Relaxed structures: Ti3InN4

In Ti3InN4, one N atom in 16 (next to 6 Ti) was replaced by O or S. All runs used one cell of 32 atoms, in which the atoms and the lattice relaxed.

S substituting for N (next to 6 Ti) in Ti3InN4 (Pm-3m), 1 in 16, relaxed in PBEsol (VASP):
{"group": "Im-3m", "cell": {"a": 8.778}, "sites": [["In", "8c", 0.25, 0.25, 0.25], ["N", "6b", 0, 0, 0.5], ["N", "24h", 0, 0.2504, 0.2504], ["S", "2a", 0, 0, 0], ["Ti", "12d", 0, 0.25, 0.5], ["Ti", "12e", 0, 0, 0.2773]]}
